Relaxed structures: InGa6As3Sb4

Biaxial strain was applied to InGa6As3Sb4 in the (0001) plane. Positive strain is tensile. Indices refer to the conventional cell of the ordered crystal (R3m). The atoms and the rest of the lattice relaxed, so that the only stress is the imposed one.

InGa6As3Sb4 (R3m), -1% biaxial strain in the (0001) plane, relaxed in r2SCAN (VASP):
{"group": "R3m", "cell": {"a": 4.202, "c": 73.312}, "sites": [["As", "3a", 0, 0, 0.0368], ["As", "3a", 0, 0, 0.6045], ["As", "3a", 0, 0, 0.894], ["Ga", "3a", 0, 0, 0.145], ["Ga", "3a", 0, 0, 0.2809], ["Ga", "3a", 0, 0, 0.4294], ["Ga", "3a", 0, 0, 0.5708], ["Ga", "3a", 0, 0, 0.7136], ["Ga", "3a", 0, 0, 0.8606], ["In", "3a", 0, 0, 0.001], ["Sb", "3a", 0, 0, 0.181], ["Sb", "3a", 0, 0, 0.3172], ["Sb", "3a", 0, 0, 0.4655], ["Sb", "3a", 0, 0, 0.7498]]}

InGa6As3Sb4 (R3m), -1% biaxial strain in the (0001) plane, relaxed in PBEsol (VASP):
{"group": "R3m", "cell": {"a": 4.19, "c": 73.083}, "sites": [["As", "3a", 0, 0, 0.0369], ["As", "3a", 0, 0, 0.6045], ["As", "3a", 0, 0, 0.8941], ["Ga", "3a", 0, 0, 0.145], ["Ga", "3a", 0, 0, 0.2809], ["Ga", "3a", 0, 0, 0.4293], ["Ga", "3a", 0, 0, 0.5708], ["Ga", "3a", 0, 0, 0.7134], ["Ga", "3a", 0, 0, 0.8606], ["In", "3a", 0, 0, 0.001], ["Sb", "3a", 0, 0, 0.181], ["Sb", "3a", 0, 0, 0.3172], ["Sb", "3a", 0, 0, 0.4654], ["Sb", "3a", 0, 0, 0.7497]]}

InGa6As3Sb4 (R3m), -2% biaxial strain in the (0001) plane, relaxed in r2SCAN (VASP):
{"group": "R3m", "cell": {"a": 4.16, "c": 73.665}, "sites": [["As", "3a", 0, 0, 0.106], ["As", "3a", 0, 0, 0.3956], ["As", "3a", 0, 0, 0.9633], ["Ga", "3a", 0, 0, 0.1393], ["Ga", "3a", 0, 0, 0.2864], ["Ga", "3a", 0, 0, 0.4292], ["Ga", "3a", 0, 0, 0.5705], ["Ga", "3a", 0, 0, 0.7191], ["Ga", "3a", 0, 0, 0.8549], ["In", "3a", 0, 0, 0.9989], ["Sb", "3a", 0, 0, 0.2503], ["Sb", "3a", 0, 0, 0.5346], ["Sb", "3a", 0, 0, 0.683], ["Sb", "3a", 0, 0, 0.8191]]}

InGa6As3Sb4 (R3m), -2% biaxial strain in the (0001) plane, relaxed in PBEsol (VASP):
{"group": "R3m", "cell": {"a": 4.148, "c": 73.477}, "sites": [["As", "3a", 0, 0, 0.1059], ["As", "3a", 0, 0, 0.3956], ["As", "3a", 0, 0, 0.9632], ["Ga", "3a", 0, 0, 0.1392], ["Ga", "3a", 0, 0, 0.2865], ["Ga", "3a", 0, 0, 0.4292], ["Ga", "3a", 0, 0, 0.5705], ["Ga", "3a", 0, 0, 0.719], ["Ga", "3a", 0, 0, 0.8548], ["In", "3a", 0, 0, 0.9988], ["Sb", "3a", 0, 0, 0.2504], ["Sb", "3a", 0, 0, 0.5347], ["Sb", "3a", 0, 0, 0.683], ["Sb", "3a", 0, 0, 0.8191]]}

InGa6As3Sb4 (R3m), -3% biaxial strain in the (0001) plane, relaxed in r2SCAN (VASP):
{"group": "R3m", "cell": {"a": 4.117, "c": 74.029}, "sites": [["As", "3a", 0, 0, 0.1061], ["As", "3a", 0, 0, 0.3957], ["As", "3a", 0, 0, 0.9633], ["Ga", "3a", 0, 0, 0.1392], ["Ga", "3a", 0, 0, 0.2862], ["Ga", "3a", 0, 0, 0.4291], ["Ga", "3a", 0, 0, 0.5703], ["Ga", "3a", 0, 0, 0.7191], ["Ga", "3a", 0, 0, 0.8547], ["In", "3a", 0, 0, 0.9987], ["Sb", "3a", 0, 0, 0.2504], ["Sb", "3a", 0, 0, 0.5347], ["Sb", "3a", 0, 0, 0.6831], ["Sb", "3a", 0, 0, 0.8192]]}

InGa6As3Sb4 (R3m), -3% biaxial strain in the (0001) plane, relaxed in PBEsol (VASP):
{"group": "R3m", "cell": {"a": 4.106, "c": 73.883}, "sites": [["As", "3a", 0, 0, 0.0367], ["As", "3a", 0, 0, 0.6043], ["As", "3a", 0, 0, 0.894], ["Ga", "3a", 0, 0, 0.1453], ["Ga", "3a", 0, 0, 0.281], ["Ga", "3a", 0, 0, 0.4296], ["Ga", "3a", 0, 0, 0.5709], ["Ga", "3a", 0, 0, 0.7136], ["Ga", "3a", 0, 0, 0.8609], ["In", "3a", 0, 0, 0.0013], ["Sb", "3a", 0, 0, 0.1808], ["Sb", "3a", 0, 0, 0.3169], ["Sb", "3a", 0, 0, 0.4652], ["Sb", "3a", 0, 0, 0.7495]]}

InGa6As3Sb4 (R3m), -3% biaxial strain in the (0001) plane, other dimensions held, relaxed in r2SCAN (VASP):
{"group": "R3m", "cell": {"a": 4.117, "c": 72.957}, "sites": [["As", "3a", 0, 0, 0.1059], ["As", "3a", 0, 0, 0.3956], ["As", "3a", 0, 0, 0.9632], ["Ga", "3a", 0, 0, 0.1392], ["Ga", "3a", 0, 0, 0.2864], ["Ga", "3a", 0, 0, 0.4291], ["Ga", "3a", 0, 0, 0.5705], ["Ga", "3a", 0, 0, 0.7191], ["Ga", "3a", 0, 0, 0.8548], ["In", "3a", 0, 0, 0.9988], ["Sb", "3a", 0, 0, 0.2504], ["Sb", "3a", 0, 0, 0.5347], ["Sb", "3a", 0, 0, 0.6831], ["Sb", "3a", 0, 0, 0.8191]]}

InGa6As3Sb4 (R3m), -3% biaxial strain in the (0001) plane, other dimensions held, relaxed in PBEsol (VASP):
{"group": "R3m", "cell": {"a": 4.106, "c": 72.699}, "sites": [["As", "3a", 0, 0, 0.0369], ["As", "3a", 0, 0, 0.6045], ["As", "3a", 0, 0, 0.8941], ["Ga", "3a", 0, 0, 0.1451], ["Ga", "3a", 0, 0, 0.2809], ["Ga", "3a", 0, 0, 0.4295], ["Ga", "3a", 0, 0, 0.5708], ["Ga", "3a", 0, 0, 0.7135], ["Ga", "3a", 0, 0, 0.8608], ["In", "3a", 0, 0, 0.0013], ["Sb", "3a", 0, 0, 0.1809], ["Sb", "3a", 0, 0, 0.3169], ["Sb", "3a", 0, 0, 0.4652], ["Sb", "3a", 0, 0, 0.7496]]}
